Relaxed structures: HgSe

In HgSe, one Hg atom in 16 was replaced by Cu or Zn. All runs used one cell of 32 atoms, in which the atoms and the lattice relaxed.

HgSe (F-43m), relaxed in vdW-DF-C09 (SIESTA):
{"group": "F-43m", "cell": {"a": 6.11}, "sites": [["Hg", "4a", 0, 0, 0], ["Se", "4d", 0.25, 0.25, 0.75]]}

Cu substituting for Hg in HgSe (F-43m), 1 in 16, relaxed in r2SCAN (VASP):
{"group": "I-43m", "cell": {"a": 12.272}, "sites": [["Cu", "2a", 0, 0, 0], ["Hg", "6b", 0, 0, 0.5], ["Hg", "24g", 0.0037, 0.2455, 0.2455], ["Se", "8c", 0.1132, 0.1132, 0.1132], ["Se", "24g", 0.1251, 0.3737, 0.3737]]}

Cu substituting for Hg in HgSe (F-43m), 1 in 16, relaxed in PBEsol (Quantum ESPRESSO):
{"group": "I-43m", "cell": {"a": 12.168}, "sites": [["Cu", "2a", 0, 0, 0], ["Hg", "6b", 0, 0, 0.5], ["Hg", "24g", 0.0036, 0.2456, 0.2456], ["Se", "8c", 0.1131, 0.1131, 0.1131], ["Se", "24g", 0.1251, 0.3737, 0.3737]]}

Cu substituting for Hg in HgSe (F-43m), 1 in 16, relaxed in OFR2 (VASP):
{"group": "I-43m", "cell": {"a": 12.188}, "sites": [["Cu", "2a", 0, 0, 0], ["Hg", "6b", 0, 0, 0.5], ["Hg", "24g", 0.0038, 0.2455, 0.2455], ["Se", "8c", 0.1128, 0.1128, 0.1128], ["Se", "24g", 0.1252, 0.3737, 0.3737]]}

Cu substituting for Hg in HgSe (F-43m), 1 in 16, relaxed in vdW-DF-C09 (SIESTA):
{"group": "I-43m", "cell": {"a": 12.121}, "sites": [["Cu", "2a", 0, 0, 0], ["Hg", "6b", 0, 0, 0.5], ["Hg", "24g", 0.0023, 0.2456, 0.2456], ["Se", "8c", 0.1144, 0.1144, 0.1144], ["Se", "24g", 0.1244, 0.3735, 0.3735]]}

Zn substituting for Hg in HgSe (F-43m), 1 in 16, relaxed in r2SCAN (VASP):
{"group": "I-43m", "cell": {"a": 12.315}, "sites": [["Hg", "6b", 0, 0, 0.5], ["Hg", "24g", 0, 0.2468, 0.7532], ["Se", "8c", 0.1163, 0.1163, 0.1163], ["Se", "24g", 0.1239, 0.3735, 0.3735], ["Zn", "2a", 0, 0, 0]]}

Zn substituting for Hg in HgSe (F-43m), 1 in 16, relaxed in PBEsol (Quantum ESPRESSO):
{"group": "I-43m", "cell": {"a": 12.213}, "sites": [["Hg", "6b", 0, 0, 0.5], ["Hg", "24g", 0.0001, 0.2469, 0.7531], ["Se", "8c", 0.1167, 0.1167, 0.1167], ["Se", "24g", 0.1238, 0.3736, 0.3736], ["Zn", "2a", 0, 0, 0]]}

Zn substituting for Hg in HgSe (F-43m), 1 in 16, relaxed in OFR2 (VASP):
{"group": "I-43m", "cell": {"a": 12.231}, "sites": [["Hg", "6b", 0, 0, 0.5], ["Hg", "24g", 0, 0.2467, 0.2467], ["Se", "8c", 0.1162, 0.1162, 0.1162], ["Se", "24g", 0.1238, 0.3735, 0.3735], ["Zn", "2a", 0, 0, 0]]}

Zn substituting for Hg in HgSe (F-43m), 1 in 16, relaxed in vdW-DF-C09 (SIESTA):
{"group": "I-43m", "cell": {"a": 12.161}, "sites": [["Hg", "6b", 0, 0, 0.5], ["Hg", "24g", 0.0007, 0.2475, 0.2475], ["Se", "8c", 0.1171, 0.1171, 0.1171], ["Se", "24g", 0.1243, 0.3739, 0.3739], ["Zn", "2a", 0, 0, 0]]}
